Relaxed structures: TiAs

Biaxial strain was applied to TiAs in the (001) plane. Positive strain is tensile. The atoms and the rest of the lattice relaxed, so that the only stress is the imposed one.

TiAs (Fm-3m), -1.5% biaxial strain in the (001) plane, relaxed in PBE:
{"group": "I4/mmm", "cell": {"a": 3.614, "c": 5.211}, "sites": [["As", "2a", 0, 0, 0], ["Ti", "2b", 0, 0, 0.5]]}

TiAs (Fm-3m), -3% biaxial strain in the (001) plane, relaxed in PBE:
{"group": "I4/mmm", "cell": {"a": 3.559, "c": 5.231}, "sites": [["As", "2a", 0, 0, 0], ["Ti", "2b", 0, 0, 0.5]]}

TiAs (Fm-3m), -4.5% biaxial strain in the (001) plane, relaxed in PBE:
{"group": "I4/mmm", "cell": {"a": 3.504, "c": 5.255}, "sites": [["As", "2a", 0, 0, 0], ["Ti", "2b", 0, 0, 0.5]]}

TiAs (Fm-3m), -4.5% biaxial strain in the (001) plane, other dimensions held, relaxed in PBE:
{"group": "I4/mmm", "cell": {"a": 3.504, "c": 5.189}, "sites": [["As", "2a", 0, 0, 0], ["Ti", "2b", 0, 0, 0.5]]}
